Relaxed structures: Ta2C

The amount of Cl in Ta2C was varied, by putting it in place of one C atom in cells of 27, 18 and 12 atoms. In each cell the atoms and the lattice relaxed.

Ta2C (P-3m1), relaxed in r2SCAN+D3(BJ)-ATM:
{"group": "P-3m1", "cell": {"a": 3.104, "c": 4.932}, "sites": [["C", "1a", 0, 0, 0], ["Ta", "2d", "1/3", "2/3", 0.2539]]}

Cl substituting for C in Ta2C (P-3m1), 11.1% Cl, relaxed in r2SCAN:
{"group": "R-3m", "cell": {"a": 9.428, "c": 14.865}, "sites": [["C", "6c", 0, 0, 0.3337], ["C", "18f", 0, 0.3341, 0], ["Cl", "3a", 0, 0, 0], ["Ta", "18h", 0.095, 0.5475, 0.5775], ["Ta", "18h", 0.1109, 0.5554, 0.917], ["Ta", "18h", 0.1109, 0.2218, 0.5825]]}

Cl substituting for C in Ta2C (P-3m1), 11.1% Cl, relaxed in PBEsol:
{"group": "R-3m", "cell": {"a": 9.384, "c": 14.778}, "sites": [["C", "6c", 0, 0, 0.3336], ["C", "18f", 0, 0.3345, 0], ["Cl", "3a", 0, 0, 0], ["Ta", "18h", 0.0954, 0.5477, 0.5782], ["Ta", "18h", 0.1108, 0.2216, 0.5826], ["Ta", "18h", 0.1109, 0.5554, 0.917]]}

Cl substituting for C in Ta2C (P-3m1), 11.1% Cl, relaxed in r2SCAN+D3(BJ)-ATM:
{"group": "R-3m", "cell": {"a": 9.408, "c": 14.828}, "sites": [["C", "6c", 0, 0, 0.3337], ["C", "18f", 0, 0.3342, 0], ["Cl", "3a", 0, 0, 0], ["Ta", "18h", 0.0954, 0.5477, 0.5774], ["Ta", "18h", 0.1109, 0.2218, 0.5823], ["Ta", "18h", 0.111, 0.5555, 0.9168]]}

Cl substituting for C in Ta2C (P-3m1), 11.1% Cl, relaxed in HSE06:
{"group": "R-3m", "cell": {"a": 9.407, "c": 14.847}, "sites": [["C", "6c", 0, 0, 0.3337], ["C", "18f", 0, 0.3343, 0], ["Cl", "3a", 0, 0, 0], ["Ta", "18h", 0.0952, 0.5476, 0.5783], ["Ta", "18h", 0.1106, 0.5553, 0.9172], ["Ta", "18h", 0.1109, 0.2218, 0.5828]]}

Cl substituting for C in Ta2C (P-3m1), 16.7% Cl, relaxed in r2SCAN:
{"group": "P-31m", "cell": {"a": 5.469, "c": 9.931}, "sites": [["C", "1b", 0, 0, 0.5], ["C", "2c", "1/3", "2/3", 0], ["C", "2d", "1/3", "2/3", 0.5], ["Cl", "1a", 0, 0, 0], ["Ta", "6k", 0, 0.3327, 0.6243], ["Ta", "6k", 0, 0.3612, 0.1342]]}

Cl substituting for C in Ta2C (P-3m1), 16.7% Cl, relaxed in PBEsol:
{"group": "P-31m", "cell": {"a": 5.447, "c": 9.855}, "sites": [["C", "1b", 0, 0, 0.5], ["C", "2c", "1/3", "2/3", 0], ["C", "2d", "1/3", "2/3", 0.5], ["Cl", "1a", 0, 0, 0], ["Ta", "6k", 0, 0.333, 0.6242], ["Ta", "6k", 0, 0.3593, 0.1331]]}

Cl substituting for C in Ta2C (P-3m1), 16.7% Cl, relaxed in r2SCAN+D3(BJ)-ATM:
{"group": "P-31m", "cell": {"a": 5.456, "c": 9.913}, "sites": [["C", "1b", 0, 0, 0.5], ["C", "2c", "1/3", "2/3", 0], ["C", "2d", "1/3", "2/3", 0.5], ["Cl", "1a", 0, 0, 0], ["Ta", "6k", 0, 0.3327, 0.6245], ["Ta", "6k", 0, 0.3609, 0.1343]]}

Cl substituting for C in Ta2C (P-3m1), 16.7% Cl, relaxed in HSE06:
{"group": "P-31m", "cell": {"a": 5.46, "c": 9.906}, "sites": [["C", "1b", 0, 0, 0.5], ["C", "2c", "1/3", "2/3", 0], ["C", "2d", "1/3", "2/3", 0.5], ["Cl", "1a", 0, 0, 0], ["Ta", "6k", 0, 0.3324, 0.6239], ["Ta", "6k", 0, 0.361, 0.1331]]}

Cl substituting for C in Ta2C (P-3m1), 25% Cl, relaxed in r2SCAN:
{"group": "C2/m", "cell": {"a": 9.903, "b": 6.384, "c": 7.406, "beta": 131.81}, "sites": [["C", "2b", 0, 0.5, 0], ["C", "4f", 0.25, 0.25, 0.5], ["Cl", "2a", 0, 0, 0], ["Ta", "4i", 0.1901, 0.5, 0.6468], ["Ta", "4i", 0.2101, 0, 0.6666], ["Ta", "8j", 0.0427, 0.2665, 0.822]]}

Cl substituting for C in Ta2C (P-3m1), 25% Cl, relaxed in PBEsol:
{"group": "C2/m", "cell": {"a": 9.817, "b": 6.354, "c": 7.371, "beta": 131.68}, "sites": [["C", "2b", 0, 0.5, 0], ["C", "4f", 0.25, 0.25, 0.5], ["Cl", "2a", 0, 0, 0], ["Ta", "4i", 0.1921, 0.5, 0.6476], ["Ta", "4i", 0.2098, 0, 0.6668], ["Ta", "8j", 0.0417, 0.2655, 0.8224]]}

Cl substituting for C in Ta2C (P-3m1), 25% Cl, relaxed in r2SCAN+D3(BJ)-ATM:
{"group": "C2/m", "cell": {"a": 9.884, "b": 6.367, "c": 7.393, "beta": 131.85}, "sites": [["C", "2b", 0, 0.5, 0], ["C", "4f", 0.25, 0.25, 0.5], ["Cl", "2a", 0, 0, 0], ["Ta", "4i", 0.19, 0.5, 0.6469], ["Ta", "4i", 0.2099, 0, 0.6665], ["Ta", "8j", 0.0431, 0.2662, 0.8224]]}

Cl substituting for C in Ta2C (P-3m1), 25% Cl, relaxed in HSE06:
{"group": "C2/m", "cell": {"a": 9.866, "b": 6.368, "c": 7.4, "beta": 131.77}, "sites": [["C", "2b", 0, 0.5, 0], ["C", "4f", 0.25, 0.25, 0.5], ["Cl", "2a", 0, 0, 0], ["Ta", "4i", 0.1916, 0.5, 0.6472], ["Ta", "4i", 0.2103, 0, 0.6663], ["Ta", "8j", 0.0415, 0.266, 0.8224]]}

Cl substituting for C in Ta2C (P-3m1), 25% Cl, relaxed in HSE12s:
{"group": "C2/m", "cell": {"a": 9.872, "b": 6.362, "c": 7.39, "beta": 131.82}, "sites": [["C", "2b", 0, 0.5, 0], ["C", "4f", 0.25, 0.25, 0.5], ["Cl", "2a", 0, 0, 0], ["Ta", "4i", 0.1919, 0.5, 0.6472], ["Ta", "4i", 0.2105, 0, 0.6665], ["Ta", "8j", 0.0414, 0.2661, 0.8222]]}
